Crystal record: CoHf2O5 (Cmcm)

The starting structure is that of MgTi2O5 (Cmcm), with Mg replaced by Co, and Ti replaced by Hf. With Hf_pv and the usual pseudopotentials for O and N, hafnium's oxides and nitrides have formation energies up to about 0.1 eV per atom more negative than with more precise ones.

VASP relaxed the atoms and the lattice in PBE+U, with PBE PAW potentials (O, Co, Hf_pv), a 520 eV cutoff, Gaussian smearing of 0.05 eV, U = 3.32 eV on Co d and 6×6×2 k-points along the computed cell's own vectors. r2SCAN was run once at that geometry, with no U, from the same starting spins. The spins are collinear and spin–orbit coupling is left out, so no moment has an orbital part. An atom's moment is the part within a sphere round it, so the atoms' moments needn't add up to the cell's. In a test, such moments on V to Ni lay typically 0.2 to 0.4 μB from measured ordered moments. In a test, a search of spin orders like the one below ended with antiparallel spins for three in four known antiferromagnets, and with parallel ones for seven in eight ferromagnets.

Computing times, on virtual CPUs of a shared server
Method | k-points | Work | Runs | Total CPU time
PBE+U (VASP) | 6×6×2 | 1 cell of 16 atoms, relaxed | 3 | 66 min
r2SCAN (VASP) | 6×6×2 | 1 cell of 16 atoms, fixed geometry | 1 | 58 min
A total includes any relaxation, mostly from another method's geometry, and further runs for band edges, spin states, other properties or references, whose cells and meshes can differ.

The PBE+U formation energy is against the pure elements, each relaxed by the same method but with no U on Co. It includes the fitted corrections of Wang et al. (2021) that the Materials Project uses: −0.687 eV for each O and −1.638 eV for each Co. In a test on known compounds, such values lay typically 0.05 eV per atom from measured enthalpies, and over 0.18 in one case of ten. It doesn't show whether the crystal is stable against other compounds.

Net spin moment of the 16-atom cell: PBE+U gives 6.00 μB, r2SCAN gives 6.01 μB
Formation energy: PBE+U gives −3.318 eV/atom
Volume: PBE+U gives 13.51 Å³ per atom

In PBE+U the state given has parallel spins, and a gap at the computed k-points. Its spins started with sizes of 4 μB on Co. The crystal was first relaxed from a start with parallel spins, and one other pattern of signs was then tried at that geometry. The first state is the one given. The other had antiparallel spins that cancel, and lay within 1 meV per atom of Co of it, above or below. So small a difference leaves the true order open. The relaxation kept the symmetry of the atoms and their starting spins. Any distortions of under 0.02 Å were then averaged out.

The crystal is orthorhombic, Cmcm (No. 63), with a = 3.974 Å, b = 10.349 Å, c = 10.515 Å. These and the sites are of the conventional cell, and the computed one has 16 atoms.

Element | Site | Position | Spin moment in PBE+U (μB) | Spin moment in r2SCAN (μB)
O | 8f | 0, 0.1921, 0.5629 | 0.02 | 0.03
O | 8f | 0, 0.5486, 0.1125 | 0.04 | 0.05
O | 4c | 0, 0.2766, 1/4 | 0.06 | 0.08
Co | 4c | 0, 0.6821, 1/4 | 2.73 | 2.70
Hf | 8f | 0, 0.3621, 0.0681 | 0.02 | 0.01